Computed properties of Na2CdSnBr6 (R3)

The starting structure is a calculated one from the Alexandria database (agm004954712).

How was it computed?
PBEsol: plane-wave DFT (our DFT code), gave the structure
G0W0@r2SCAN: many-body GW (VASP), at the PBEsol geometry
PET-MAD-S 1.6: machine-learned potential, relaxed for itself

Computing times, on virtual CPUs of a shared AMD EPYC server
Method | k-points | One run
PBEsol (our DFT code) | 4×4×4 | 27 s on 1 CPU
r2SCAN (our DFT code) | 4×4×4 | 29 s on 1 CPU
Hartree-Fock (VASP) | 2×2×2 | not given
HSE06 (our DFT code) | 2×2×2 | 40 s on 1 CPU
G0W0@r2SCAN (VASP) | 2×2×2 | not given
evGW0@r2SCAN (VASP) | 2×2×2 | not given
PET-MAD-S 1.6 | n/a | under 1 s on 1 CPU
One run is the wall time to compute the 10-atom cell from scratch, at fixed geometry with those k-points, plus any analysis of its bands, orbitals and charges, which differs between methods.

The G0W0@r2SCAN gap is rough, as its basis and k-mesh aren't fully converged. The formation energy's elemental references include the Br2 molecule.

Where are the atoms?
data_Na2CdSnBr6
_symmetry_space_group_name_H-M 'R3'
_symmetry_Int_Tables_number 146
_cell_length_a 7.31
_cell_length_b 7.31
_cell_length_c 19.59
_cell_angle_alpha 90
_cell_angle_beta 90
_cell_angle_gamma 120
loop_
_atom_site_label
_atom_site_fract_x
_atom_site_fract_y
_atom_site_fract_z
Na1 0 0 0.9995
Na2 0 0 0.496
Br1 0.3301 0.0274 0.0981
Br2 0.322 0.3634 0.2695
Cd1 0 0 0.694
Sn1 0 0 0.1955

What does the calculation predict?
Property | PBEsol | G0W0@r2SCAN | PET-MAD-S 1.6
Band gap (eV) | 2.07 | 3.76 | n/a
Formation energy (eV/atom) | −1.220 | n/a | −1.374
Volume per atom (Å³) | 30.21 | n/a | 30.79
Mean static permittivity | 14.0 | n/a | n/a

In PBEsol the gap is indirect; the valence edge is mainly Br p and Sn s; the conduction edge is mainly Sn p, Cd s and Br p. The self-consistent evGW0@r2SCAN in the program VASP gives a band gap of 3.90 eV. Hartree-Fock typically makes a semiconductor's gap 5.9 eV too wide. Hartree-Fock in the program VASP disagrees on the band gap, giving 8.79 eV.

What is known of its stability?
At 0 K, PBEsol finds no imaginary vibration at the zone centre.